Relaxed structures: MoVS4

In a sheet of MoVS4, a fraction x of the V atoms was replaced by Nb. Every composition used one cell of 18 atoms with 3 of these sites, and the atoms and the in-plane lattice relaxed.

A sheet of MoVS4, relaxed in PBE:
18
Lattice="-6.3722 5.5352 0 -3.1838 -5.5326 0 0 0 16.0531" pbc="T T F"
S -3.184 -3.679 6.5
S -7.963 -0.981 6.531
S -4.777 -0.982 6.531
S -1.592 -0.983 6.531
S -6.371 1.855 6.5
S -3.186 1.855 6.5
V -6.37 -1.856 8.027
V -3.185 -1.857 8.027
Mo -7.964 0.897 8.027
Mo -4.779 0.896 8.027
Mo -1.594 0.895 8.027
V -6.372 3.677 8.027
S -7.963 -0.981 9.522
S -4.777 -0.982 9.522
S -1.592 -0.983 9.522
S -3.184 -3.679 9.554
S -6.371 1.855 9.554
S -3.186 1.855 9.554

A sheet of Mo3NbV2S12, relaxed in PBE:
18
Lattice="-6.4346 5.5904 0 -3.2159 -5.5888 0 0 0 16.0908" pbc="T T F"
S -3.208 -3.789 6.484
S -1.546 -0.962 6.513
S -4.896 -0.948 6.512
S -6.44 1.884 6.533
S -3.217 1.869 6.535
S -8.034 -1.002 6.556
V -6.442 -1.871 8.045
Nb -3.223 -1.875 8.045
Mo -8.039 0.886 8.045
Mo -4.839 0.914 8.045
Mo -1.599 0.897 8.045
V -6.422 3.727 8.045
S -8.034 -1.002 9.534
S -3.208 -3.789 9.606
S -1.546 -0.962 9.578
S -4.896 -0.948 9.579
S -6.44 1.884 9.558
S -3.217 1.869 9.555

A sheet of Mo3Nb2VS12, relaxed in PBE:
18
Lattice="-6.4993 5.6425 0 -3.2471 -5.6396 0 0 0 16.1124" pbc="T T F"
S -3.244 -3.811 6.508
S -8.182 -0.966 6.527
S -1.554 -0.977 6.531
S -4.883 -0.93 6.488
S -3.243 1.813 6.511
S -6.505 1.9 6.56
Nb -6.514 -1.892 8.056
Nb -3.241 -1.882 8.056
Mo -8.133 0.906 8.056
Mo -4.877 0.915 8.056
Mo -1.612 0.893 8.056
V -6.492 3.768 8.056
S -3.244 -3.811 9.605
S -8.182 -0.966 9.585
S -1.554 -0.977 9.581
S -4.883 -0.93 9.624
S -3.243 1.813 9.602
S -6.505 1.9 9.553
